Relaxed structures: RuAl

A uniaxial stress strained RuAl along [001]. Positive strain is tensile. The atoms and the rest of the lattice relaxed, so that the only stress is the imposed one.

RuAl (Pm-3m), relaxed in rev-vdW-DF2 (VASP):
{"group": "Pm-3m", "cell": {"a": 2.991}, "sites": [["Al", "1b", 0.5, 0.5, 0.5], ["Ru", "1a", 0, 0, 0]]}

RuAl (Pm-3m), -1.2% uniaxial strain along [001], relaxed in r2SCAN (our DFT code):
{"group": "P4/mmm", "cell": {"a": 2.993, "c": 2.946}, "sites": [["Al", "1d", 0.5, 0.5, 0.5], ["Ru", "1a", 0, 0, 0]]}

RuAl (Pm-3m), -1.2% uniaxial strain along [001], relaxed in PBEsol (our DFT code):
{"group": "P4/mmm", "cell": {"a": 2.987, "c": 2.94}, "sites": [["Al", "1d", 0.5, 0.5, 0.5], ["Ru", "1a", 0, 0, 0]]}

RuAl (Pm-3m), -1.2% uniaxial strain along [001], relaxed in rev-vdW-DF2 (VASP):
{"group": "P4/mmm", "cell": {"a": 3.002, "c": 2.955}, "sites": [["Al", "1d", 0.5, 0.5, 0.5], ["Ru", "1a", 0, 0, 0]]}

RuAl (Pm-3m), -1.2% uniaxial strain along [001], relaxed in r2SCAN+SOC (our DFT code):
{"group": "P4/mmm", "cell": {"a": 2.993, "c": 2.946}, "sites": [["Al", "1d", 0.5, 0.5, 0.5], ["Ru", "1a", 0, 0, 0]]}

RuAl (Pm-3m), -2.4% uniaxial strain along [001], relaxed in r2SCAN (our DFT code):
{"group": "P4/mmm", "cell": {"a": 3.005, "c": 2.91}, "sites": [["Al", "1d", 0.5, 0.5, 0.5], ["Ru", "1a", 0, 0, 0]]}

RuAl (Pm-3m), -2.4% uniaxial strain along [001], relaxed in PBEsol (our DFT code):
{"group": "P4/mmm", "cell": {"a": 2.999, "c": 2.904}, "sites": [["Al", "1d", 0.5, 0.5, 0.5], ["Ru", "1a", 0, 0, 0]]}

RuAl (Pm-3m), -2.4% uniaxial strain along [001], relaxed in rev-vdW-DF2 (VASP):
{"group": "P4/mmm", "cell": {"a": 3.014, "c": 2.919}, "sites": [["Al", "1d", 0.5, 0.5, 0.5], ["Ru", "1a", 0, 0, 0]]}

RuAl (Pm-3m), -2.4% uniaxial strain along [001], relaxed in r2SCAN+SOC (our DFT code):
{"group": "P4/mmm", "cell": {"a": 3.005, "c": 2.91}, "sites": [["Al", "1d", 0.5, 0.5, 0.5], ["Ru", "1a", 0, 0, 0]]}

RuAl (Pm-3m), -3.6% uniaxial strain along [001], relaxed in r2SCAN (our DFT code):
{"group": "P4/mmm", "cell": {"a": 3.017, "c": 2.874}, "sites": [["Al", "1d", 0.5, 0.5, 0.5], ["Ru", "1a", 0, 0, 0]]}

RuAl (Pm-3m), -3.6% uniaxial strain along [001], relaxed in PBEsol (our DFT code):
{"group": "P4/mmm", "cell": {"a": 3.011, "c": 2.869}, "sites": [["Al", "1d", 0.5, 0.5, 0.5], ["Ru", "1a", 0, 0, 0]]}

RuAl (Pm-3m), -3.6% uniaxial strain along [001], relaxed in rev-vdW-DF2 (VASP):
{"group": "P4/mmm", "cell": {"a": 3.026, "c": 2.883}, "sites": [["Al", "1d", 0.5, 0.5, 0.5], ["Ru", "1a", 0, 0, 0]]}

RuAl (Pm-3m), -3.6% uniaxial strain along [001], relaxed in r2SCAN+SOC (our DFT code):
{"group": "P4/mmm", "cell": {"a": 3.017, "c": 2.874}, "sites": [["Al", "1d", 0.5, 0.5, 0.5], ["Ru", "1a", 0, 0, 0]]}

RuAl (Pm-3m), -3.6% uniaxial strain along [001], other dimensions held, relaxed in r2SCAN (our DFT code):
{"group": "P4/mmm", "cell": {"a": 2.982, "c": 2.874}, "sites": [["Al", "1d", 0.5, 0.5, 0.5], ["Ru", "1a", 0, 0, 0]]}

RuAl (Pm-3m), -3.6% uniaxial strain along [001], other dimensions held, relaxed in PBEsol (our DFT code):
{"group": "P4/mmm", "cell": {"a": 2.976, "c": 2.869}, "sites": [["Al", "1d", 0.5, 0.5, 0.5], ["Ru", "1a", 0, 0, 0]]}

RuAl (Pm-3m), -3.6% uniaxial strain along [001], other dimensions held, relaxed in rev-vdW-DF2 (VASP):
{"group": "P4/mmm", "cell": {"a": 2.991, "c": 2.883}, "sites": [["Al", "1d", 0.5, 0.5, 0.5], ["Ru", "1a", 0, 0, 0]]}

RuAl (Pm-3m), -3.6% uniaxial strain along [001], other dimensions held, relaxed in r2SCAN+SOC (our DFT code):
{"group": "P4/mmm", "cell": {"a": 2.982, "c": 2.874}, "sites": [["Al", "1d", 0.5, 0.5, 0.5], ["Ru", "1a", 0, 0, 0]]}
